Relaxed structures: Sc4InN5

In Sc4InN5, every In atom was replaced by Al, Ga or Y. Each began in the structure of Sc4InN5, and the atoms and the lattice relaxed within its symmetry.

Sc4InN5 (I4/mmm), relaxed in PBE (our DFT code):
{"group": "I4/mmm", "cell": {"a": 3.214, "c": 22.873}, "sites": [["In", "2a", 0, 0, 0], ["N", "2b", 0, 0, 0.5], ["N", "4e", 0, 0, 0.1042], ["N", "4e", 0, 0, 0.2994], ["Sc", "4e", 0, 0, 0.201], ["Sc", "4e", 0, 0, 0.3977]]}

Sc4InN5 (I4/mmm), relaxed in BLYP (VASP):
{"group": "I4/mmm", "cell": {"a": 3.249, "c": 23.153}, "sites": [["In", "2a", 0, 0, 0], ["N", "2b", 0, 0, 0.5], ["N", "4e", 0, 0, 0.1046], ["N", "4e", 0, 0, 0.2992], ["Sc", "4e", 0, 0, 0.2011], ["Sc", "4e", 0, 0, 0.3972]]}

Sc4AlN5 (I4/mmm), relaxed in PBE (our DFT code):
{"group": "I4/mmm", "cell": {"a": 3.154, "c": 22.082}, "sites": [["Al", "2a", 0, 0, 0], ["N", "2b", 0, 0, 0.5], ["N", "4e", 0, 0, 0.094], ["N", "4e", 0, 0, 0.3009], ["Sc", "4e", 0, 0, 0.1985], ["Sc", "4e", 0, 0, 0.4043]]}

Sc4AlN5 (I4/mmm), relaxed in r2SCAN (our DFT code):
{"group": "I4/mmm", "cell": {"a": 3.143, "c": 21.983}, "sites": [["Al", "2a", 0, 0, 0], ["N", "2b", 0, 0, 0.5], ["N", "4e", 0, 0, 0.0936], ["N", "4e", 0, 0, 0.301], ["Sc", "4e", 0, 0, 0.1985], ["Sc", "4e", 0, 0, 0.4045]]}

Sc4GaN5 (I4/mmm), relaxed in PBE (our DFT code):
{"group": "I4/mmm", "cell": {"a": 3.171, "c": 22.29}, "sites": [["Ga", "2a", 0, 0, 0], ["N", "2b", 0, 0, 0.5], ["N", "4e", 0, 0, 0.0976], ["N", "4e", 0, 0, 0.3005], ["Sc", "4e", 0, 0, 0.1993], ["Sc", "4e", 0, 0, 0.403]]}

Sc4GaN5 (I4/mmm), relaxed in r2SCAN (our DFT code):
{"group": "I4/mmm", "cell": {"a": 3.158, "c": 22.154}, "sites": [["Ga", "2a", 0, 0, 0], ["N", "2b", 0, 0, 0.5], ["N", "4e", 0, 0, 0.0968], ["N", "4e", 0, 0, 0.3006], ["Sc", "4e", 0, 0, 0.1991], ["Sc", "4e", 0, 0, 0.4035]]}

Sc4YN5 (I4/mmm), relaxed in PBE (our DFT code):
{"group": "I4/mmm", "cell": {"a": 3.263, "c": 22.94}, "sites": [["N", "2b", 0, 0, 0.5], ["N", "4e", 0, 0, 0.1052], ["N", "4e", 0, 0, 0.2989], ["Sc", "4e", 0, 0, 0.2014], ["Sc", "4e", 0, 0, 0.3952], ["Y", "2a", 0, 0, 0]]}

Sc4YN5 (I4/mmm), relaxed in BLYP (VASP):
{"group": "I4/mmm", "cell": {"a": 3.297, "c": 23.174}, "sites": [["N", "2b", 0, 0, 0.5], ["N", "4e", 0, 0, 0.1053], ["N", "4e", 0, 0, 0.2989], ["Sc", "4e", 0, 0, 0.2014], ["Sc", "4e", 0, 0, 0.395], ["Y", "2a", 0, 0, 0]]}

Sc4GaN5 (I4/mmm), held on the lattice of Sc4InN5, relaxed in PBE (our DFT code):
{"group": "I4/mmm", "cell": {"a": 3.214, "c": 22.873}, "sites": [["Ga", "2a", 0, 0, 0], ["N", "2b", 0, 0, 0.5], ["N", "4e", 0, 0, 0.0976], ["N", "4e", 0, 0, 0.3004], ["Sc", "4e", 0, 0, 0.1995], ["Sc", "4e", 0, 0, 0.4034]]}

Sc4GaN5 (I4/mmm), held on the lattice of Sc4InN5, relaxed in r2SCAN (our DFT code):
{"group": "I4/mmm", "cell": {"a": 3.2, "c": 22.743}, "sites": [["Ga", "2a", 0, 0, 0], ["N", "2b", 0, 0, 0.5], ["N", "4e", 0, 0, 0.0966], ["N", "4e", 0, 0, 0.3006], ["Sc", "4e", 0, 0, 0.1992], ["Sc", "4e", 0, 0, 0.404]]}
